Relaxed structures: ZrNbCN

The amount of Hf in ZrNbCN was varied, by putting it in place of one Zr atom (site 3 of 3) in cells of 48 and 24 atoms. In each cell the atoms and the lattice relaxed.

ZrNbCN (P3m1), relaxed in r2SCAN:
{"group": "P3m1", "cell": {"a": 3.136, "c": 16.591}, "sites": [["C", "1a", 0, 0, 0.1643], ["C", "1a", 0, 0, 0.3384], ["C", "1a", 0, 0, 0.9898], ["N", "1a", 0, 0, 0.5094], ["N", "1a", 0, 0, 0.6689], ["N", "1a", 0, 0, 0.829], ["Nb", "1b", "1/3", "2/3", 0.7511], ["Nb", "1c", "2/3", "1/3", 0.5853], ["Nb", "1c", "2/3", "1/3", 0.9184], ["Zr", "1b", "1/3", "2/3", 0.0809], ["Zr", "1b", "1/3", "2/3", 0.4165], ["Zr", "1c", "2/3", "1/3", 0.2481]]}

ZrNbCN (P3m1), relaxed in PBEsol:
{"group": "P3m1", "cell": {"a": 3.115, "c": 16.42}, "sites": [["C", "1a", 0, 0, 0.1641], ["C", "1a", 0, 0, 0.3381], ["C", "1a", 0, 0, 0.9897], ["N", "1a", 0, 0, 0.5101], ["N", "1a", 0, 0, 0.6691], ["N", "1a", 0, 0, 0.8287], ["Nb", "1b", "1/3", "2/3", 0.751], ["Nb", "1c", "2/3", "1/3", 0.5858], ["Nb", "1c", "2/3", "1/3", 0.9174], ["Zr", "1b", "1/3", "2/3", 0.0805], ["Zr", "1b", "1/3", "2/3", 0.4171], ["Zr", "1c", "2/3", "1/3", 0.2484]]}

ZrNbCN (P3m1), relaxed in HSE06:
{"group": "P3m1", "cell": {"a": 3.118, "c": 16.482}, "sites": [["C", "1a", 0, 0, 0.1643], ["C", "1a", 0, 0, 0.3386], ["C", "1a", 0, 0, 0.9897], ["N", "1a", 0, 0, 0.5094], ["N", "1a", 0, 0, 0.6688], ["N", "1a", 0, 0, 0.8292], ["Nb", "1b", "1/3", "2/3", 0.7511], ["Nb", "1c", "2/3", "1/3", 0.5854], ["Nb", "1c", "2/3", "1/3", 0.9183], ["Zr", "1b", "1/3", "2/3", 0.0804], ["Zr", "1b", "1/3", "2/3", 0.417], ["Zr", "1c", "2/3", "1/3", 0.2478]]}

Hf substituting for Zr (site 3 of 3) in ZrNbCN (P3m1), 8.33% Hf, relaxed in r2SCAN:
{"group": "P3m1", "cell": {"a": 6.267, "c": 16.585}, "sites": [["C", "1b", "1/3", "2/3", 0.1643], ["C", "1b", "1/3", "2/3", 0.3384], ["C", "1b", "1/3", "2/3", 0.9898], ["C", "3d", 0.3319, 0.1659, 0.339], ["C", "3d", 0.3333, 0.1667, 0.9898], ["C", "3d", 0.3335, 0.1667, 0.1645], ["Hf", "1a", 0, 0, 0.4159], ["N", "1b", "1/3", "2/3", 0.5093], ["N", "1b", "1/3", "2/3", 0.6688], ["N", "1b", "1/3", "2/3", 0.829], ["N", "3d", 0.3303, 0.1652, 0.5089], ["N", "3d", 0.3333, 0.1667, 0.8289], ["N", "3d", 0.3336, 0.1668, 0.6686], ["Nb", "1a", 0, 0, 0.7509], ["Nb", "1c", "2/3", "1/3", 0.585], ["Nb", "1c", "2/3", "1/3", 0.9184], ["Nb", "3d", 0.1665, 0.333, 0.5852], ["Nb", "3d", 0.1667, 0.3334, 0.9184], ["Nb", "3d", 0.5, 0, 0.751], ["Zr", "1a", 0, 0, 0.0809], ["Zr", "1c", "2/3", "1/3", 0.2485], ["Zr", "3d", 0.0002, 0.5001, 0.4166], ["Zr", "3d", 0.1666, 0.3332, 0.2482], ["Zr", "3d", 0.5, 0.0001, 0.081]]}

Hf substituting for Zr (site 3 of 3) in ZrNbCN (P3m1), 8.33% Hf, relaxed in PBEsol:
{"group": "P3m1", "cell": {"a": 6.228, "c": 16.414}, "sites": [["C", "1b", "1/3", "2/3", 0.1642], ["C", "1b", "1/3", "2/3", 0.338], ["C", "1b", "1/3", "2/3", 0.9898], ["C", "3d", 0.3321, 0.1661, 0.3385], ["C", "3d", 0.3333, 0.1667, 0.9898], ["C", "3d", 0.3334, 0.1667, 0.1643], ["Hf", "1a", 0, 0, 0.4166], ["N", "1b", "1/3", "2/3", 0.51], ["N", "1b", "1/3", "2/3", 0.669], ["N", "1b", "1/3", "2/3", 0.8287], ["N", "3d", 0.3307, 0.1654, 0.5096], ["N", "3d", 0.3333, 0.1666, 0.8287], ["N", "3d", 0.3336, 0.1668, 0.6689], ["Nb", "1a", 0, 0, 0.7509], ["Nb", "1c", "2/3", "1/3", 0.5854], ["Nb", "1c", "2/3", "1/3", 0.9174], ["Nb", "3d", 0.1666, 0.3331, 0.5856], ["Nb", "3d", 0.1667, 0.3334, 0.9175], ["Nb", "3d", 0.5, 0.0001, 0.7509], ["Zr", "1a", 0, 0, 0.0806], ["Zr", "1c", "2/3", "1/3", 0.2489], ["Zr", "3d", 0.0002, 0.5001, 0.4173], ["Zr", "3d", 0.1666, 0.3332, 0.2486], ["Zr", "3d", 0.5, 0.0001, 0.0806]]}

Hf substituting for Zr (site 3 of 3) in ZrNbCN (P3m1), 8.33% Hf, relaxed in HSE06:
{"group": "P3m1", "cell": {"a": 6.234, "c": 16.477}, "sites": [["C", "1b", "1/3", "2/3", 0.1644], ["C", "1b", "1/3", "2/3", 0.3386], ["C", "1b", "1/3", "2/3", 0.9897], ["C", "3d", 0.3326, 0.1663, 0.339], ["C", "3d", 0.3333, 0.1667, 0.9897], ["C", "3d", 0.3334, 0.1667, 0.1645], ["Hf", "1a", 0, 0, 0.4166], ["N", "1b", "1/3", "2/3", 0.5094], ["N", "1b", "1/3", "2/3", 0.6688], ["N", "1b", "1/3", "2/3", 0.8292], ["N", "3d", 0.331, 0.1655, 0.5091], ["N", "3d", 0.3333, "1/6", 0.8292], ["N", "3d", 0.3335, 0.1668, 0.6687], ["Nb", "1a", 0, 0, 0.7511], ["Nb", "1c", "2/3", "1/3", 0.5851], ["Nb", "1c", "2/3", "1/3", 0.9183], ["Nb", "3d", 0.1666, 0.3331, 0.5853], ["Nb", "3d", 0.1667, 0.3334, 0.9183], ["Nb", "3d", 0.5, 0, 0.7511], ["Zr", "1a", 0, 0, 0.0805], ["Zr", "1c", "2/3", "1/3", 0.2481], ["Zr", "3d", 0.0002, 0.5001, 0.4169], ["Zr", "3d", 0.1666, 0.3332, 0.2478], ["Zr", "3d", 0.5, 0.0001, 0.0805]]}

Hf substituting for Zr (site 3 of 3) in ZrNbCN (P3m1), 16.7% Hf, relaxed in r2SCAN:
24
Lattice="3.1318 0 0 -1.5659 2.7122 0 0 0 33.1566" pbc="T T T"
Zr 0 1.808 1.355
C 0 0 2.742
Zr 1.566 0.904 4.129
C 0 0 5.638
Hf 0 1.808 6.901
N 0 0 8.416
Nb 1.566 0.904 9.687
N 0 0 11.068
Nb 0 1.808 12.436
N 0 0 13.73
Nb 1.566 0.904 15.215
C 0 0 16.4
Zr 0 1.808 17.912
C 0 0 19.297
Zr 1.566 0.904 20.688
C 0 0 22.188
Zr 0 1.808 23.484
N 0 0 25.026
Nb 1.566 0.904 26.288
N 0 0 27.674
Nb 0 1.808 29.038
N 0 0 30.332
Nb 1.566 0.904 31.815
C 0 0 33

Hf substituting for Zr (site 3 of 3) in ZrNbCN (P3m1), 16.7% Hf, relaxed in PBEsol:
24
Lattice="3.1124 0 0 -1.5562 2.6954 0 0 0 32.8155" pbc="T T T"
Zr 0 1.797 1.334
C 0 0 2.709
Zr 1.556 0.898 4.092
C 0 0 5.571
Hf 0 1.797 6.84
N 0 0 8.342
Nb 1.556 0.898 9.595
N 0 0 10.96
Nb 0 1.797 12.309
N 0 0 13.586
Nb 1.556 0.898 15.043
C 0 0 16.231
Zr 0 1.797 17.722
C 0 0 19.096
Zr 1.556 0.898 20.481
C 0 0 21.953
Zr 0 1.797 23.253
N 0 0 24.779
Nb 1.556 0.898 26.023
N 0 0 27.392
Nb 0 1.797 28.737
N 0 0 30.015
Nb 1.556 0.898 31.471
C 0 0 32.659

Hf substituting for Zr (site 3 of 3) in ZrNbCN (P3m1), 16.7% Hf, relaxed in HSE06:
24
Lattice="3.1157 0 0 -1.5578 2.6983 0 0 0 32.953" pbc="T T T"
Zr 0 1.799 1.333
C 0 0 2.719
Zr 1.558 0.899 4.092
C 0 0 5.597
Hf 0 1.799 6.865
N 0 0 8.373
Nb 1.558 0.899 9.634
N 0 0 11.005
Nb 0 1.799 12.366
N 0 0 13.655
Nb 1.558 0.899 15.124
C 0 0 16.303
Zr 0 1.799 17.797
C 0 0 19.182
Zr 1.558 0.899 20.557
C 0 0 22.056
Zr 0 1.799 23.347
N 0 0 24.872
Nb 1.558 0.899 26.125
N 0 0 27.5
Nb 0 1.799 28.857
N 0 0 30.147
Nb 1.558 0.899 31.613
C 0 0 32.792
